Relaxed structures: TiNiP

Films of TiNiP with (001) faces were cut to different thicknesses. Each has the bulk's composition, and bare surfaces. The in-plane lattice was held at the bulk's, and all atoms relaxed.

The (001) surface of TiNiP (Pnma), 3.4 Å film, relaxed in r2SCAN:
6
Lattice="6.0397 0 0 0 3.5541 0 0 0 15.406" pbc="T T F"
Ti 0.125 0.889 6.709
P 4.364 2.666 6.692
Ni 2.209 2.666 7.645
Ni 3.83 0.889 7.761
P 1.676 0.889 8.714
Ti 5.914 2.666 8.697

The (001) surface of TiNiP (Pnma), 3.4 Å film, relaxed in PBEsol:
6
Lattice="5.9912 0 0 0 3.5384 0 0 0 15.406" pbc="T T F"
Ti 0.139 0.885 6.708
P 4.335 2.654 6.686
Ni 2.184 2.654 7.628
Ni 3.807 0.885 7.778
P 1.656 0.885 8.72
Ti 5.853 2.654 8.698

The (001) surface of TiNiP (Pnma), 6.9 Å film, spin-polarized, relaxed in r2SCAN:
12
Lattice="6.0397 0 0 0 3.5541 0 0 0 18.8316" pbc="T T F"
Ti 0.122 0.889 6.577
P 4.364 2.666 6.74
Ni 2.216 2.666 7.393
Ni 3.911 0.889 8.127
P 1.637 0.889 8.551
Ti 5.87 2.666 8.826
Ti 2.85 2.666 10.005
P 4.657 0.889 10.28
Ni 0.891 0.889 10.705
Ni 5.236 2.666 11.439
P 1.344 2.666 12.092
Ti 3.142 0.889 12.254

The (001) surface of TiNiP (Pnma), 6.9 Å film, spin-polarized, relaxed in PBEsol:
12
Lattice="5.9912 0 0 0 3.5384 0 0 0 18.8316" pbc="T T F"
Ti 0.125 0.885 6.594
P 4.364 2.654 6.763
Ni 2.174 2.654 7.354
Ni 3.869 0.885 8.11
P 1.615 0.885 8.562
Ti 5.825 2.654 8.864
Ti 2.83 2.654 9.967
P 4.611 0.885 10.269
Ni 0.873 0.885 10.722
Ni 5.17 2.654 11.478
P 1.368 2.654 12.069
Ti 3.121 0.885 12.237

The (001) surface of TiNiP (Pnma), 10.3 Å film, relaxed in r2SCAN:
18
Lattice="6.0397 0 0 0 3.5541 0 0 0 22.2571" pbc="T T F"
Ti 0.12 0.889 6.56
P 4.398 2.666 6.741
Ni 2.171 2.666 7.311
Ni 3.889 0.889 8.09
P 1.627 0.889 8.533
Ti 5.862 2.666 8.851
Ti 2.865 2.666 9.919
P 4.645 0.889 10.27
Ni 0.878 0.889 10.7
Ni 5.162 2.666 11.557
P 1.395 2.666 11.987
Ti 3.174 0.889 12.338
Ti 0.178 0.889 13.407
P 4.412 2.666 13.724
Ni 2.151 2.666 14.167
Ni 3.868 0.889 14.946
P 1.642 0.889 15.516
Ti 5.92 2.666 15.697

The (001) surface of TiNiP (Pnma), 10.3 Å film, relaxed in PBEsol:
18
Lattice="5.9912 0 0 0 3.5384 0 0 0 22.2571" pbc="T T F"
Ti 0.126 0.885 6.584
P 4.363 2.654 6.759
Ni 2.157 2.654 7.327
Ni 3.862 0.885 8.101
P 1.611 0.885 8.55
Ti 5.811 2.654 8.862
Ti 2.839 2.654 9.925
P 4.602 0.885 10.267
Ni 0.87 0.885 10.707
Ni 5.121 2.654 11.55
P 1.389 2.654 11.99
Ti 3.152 0.885 12.332
Ti 0.18 0.885 13.395
P 4.38 2.654 13.707
Ni 2.129 2.654 14.156
Ni 3.834 0.885 14.93
P 1.629 0.885 15.498
Ti 5.865 2.654 15.673

The (001) surface of TiNiP (Pnma), 13.7 Å film, relaxed in r2SCAN:
24
Lattice="6.0397 0 0 0 3.5541 0 0 0 25.6827" pbc="T T F"
Ti 0.13 0.889 6.548
P 4.4 2.666 6.733
Ni 2.166 2.666 7.293
Ni 3.896 0.889 8.078
P 1.633 0.889 8.524
Ti 5.866 2.666 8.846
Ti 2.873 2.666 9.902
P 4.649 0.889 10.262
Ni 0.886 0.889 10.686
Ni 5.162 2.666 11.552
P 1.397 2.666 11.967
Ti 3.18 0.889 12.319
Ti 0.16 0.889 13.363
P 4.416 2.666 13.716
Ni 2.142 2.666 14.131
Ni 3.906 0.889 14.996
P 1.629 0.889 15.421
Ti 5.892 2.666 15.78
Ti 2.846 2.666 16.836
P 4.653 0.889 17.158
Ni 0.876 0.889 17.605
Ni 5.186 2.666 18.39
P 1.38 2.666 18.95
Ti 3.15 0.889 19.135

The (001) surface of TiNiP (Pnma), 13.7 Å film, relaxed in PBEsol:
24
Lattice="5.9912 0 0 0 3.5384 0 0 0 25.6827" pbc="T T F"
Ti 0.134 0.885 6.581
P 4.364 2.654 6.758
Ni 2.154 2.654 7.317
Ni 3.869 0.885 8.097
P 1.616 0.885 8.547
Ti 5.815 2.654 8.864
Ti 2.845 2.654 9.916
P 4.605 0.885 10.267
Ni 0.878 0.885 10.701
Ni 5.122 2.654 11.552
P 1.39 2.654 11.976
Ti 3.157 0.885 12.323
Ti 0.161 0.885 13.36
P 4.386 2.654 13.707
Ni 2.126 2.654 14.131
Ni 3.873 0.885 14.982
P 1.61 0.885 15.416
Ti 5.841 2.654 15.767
Ti 2.819 2.654 16.818
P 4.612 0.885 17.136
Ni 0.873 0.885 17.585
Ni 5.149 2.654 18.366
P 1.368 2.654 18.924
Ti 3.13 0.885 19.102
